Relaxed structures: AlGaAs2

In AlGaAs2, one Al atom in 8 was replaced by Si or Cd. All runs used one cell of 32 atoms, in which the atoms and the lattice relaxed.

AlGaAs2 (P-4m2), relaxed in r2SCAN (GPAW):
{"group": "P-4m2", "cell": {"a": 4.019, "c": 5.677}, "sites": [["Al", "1a", 0, 0, 0], ["As", "2g", 0, 0.5, 0.2489], ["Ga", "1c", 0.5, 0.5, 0.5]]}

Cd substituting for Al in AlGaAs2 (P-4m2), 1 in 8, relaxed in r2SCAN (GPAW):
{"group": "I-42m", "cell": {"a": 11.409, "c": 11.407}, "sites": [["Al", "2b", 0, 0, 0.5], ["Al", "4c", 0, 0.5, 0], ["Al", "8i", 0.2488, 0.2488, 0.4986], ["As", "8i", 0.1237, 0.1237, 0.3747], ["As", "8i", 0.1311, 0.1311, 0.8692], ["As", "16j", 0.1235, 0.374, 0.1232], ["Cd", "2a", 0, 0, 0], ["Ga", "16j", 0.0016, 0.2512, 0.7486]]}
